Ti2Co3Ga (P63/mmc)

Ti2Co3Ga was modelled from Zr2Fe3Ga (P63/mmc) by replacing Zr by Ti, then replacing Fe by Co.

How was it computed?
PBE: plane-wave DFT (VASP), gave the structure
SevenNet-0: machine-learned potential, relaxed for itself
r2SCAN: meta-GGA DFT (VASP), at the PBE geometry

Computing times, on virtual CPUs of a shared server
Method | k-points | Work | Runs | Total CPU time
PBE (VASP) | 7×7×4 | 5 cells of 12 atoms, relaxed | 30 | 8.9 h
r2SCAN (VASP) | 7×7×4 | 5 cells of 12 atoms, fixed geometry | 5 | 11 h
SevenNet-0 | n/a | 5 cells of 12 atoms, relaxed, some with phonons and elastic constants | 230 | 2.9 min
This crystal was computed as one of a series. A total includes any relaxation, mostly from another method's geometry, and further runs for band edges, spin states, other properties or references, whose cells and meshes can differ.

The properties listed below are for a state with no moment on Co. The density of states is a broadened average over interpolated bands, and can be 20% or more from the value at the Fermi level itself.

Where are the atoms?
The crystal is hexagonal (P63/mmc). Its primitive cell in extended XYZ format, in Å:
12
Lattice="4.874 0 0 -2.437 4.221 0 0 0 7.4935" pbc="T T T"
Co 3.603 0.734 1.873
Co 2.437 2.753 1.873
Co 1.271 0.734 1.873
Co -1.166 3.487 5.62
Co 0 1.468 5.62
Co 1.166 3.487 5.62
Ga 0 0 3.747
Ga 0 0 0
Ti 0 2.814 3.294
Ti 2.437 1.407 4.2
Ti 2.437 1.407 7.041
Ti 0 2.814 0.453

What does the calculation predict?
Property | PBE | SevenNet-0 | r2SCAN
Formation energy (eV/atom) | −0.389 | −0.446 | n/a
Volume per atom (Å³) | 12.85 | 12.95 | n/a
Bulk modulus (GPa) | n/a | 187 | n/a
Density of states within 0.4 eV of E_F (states/eV per atom) | 1.29 | n/a | 1.15

It has no band gap in PBE, and the states at the Fermi level are mainly Co d and Ti d.

What is known of its stability?
At 0 K, SevenNet-0 finds no imaginary vibration in a supercell of 48 atoms.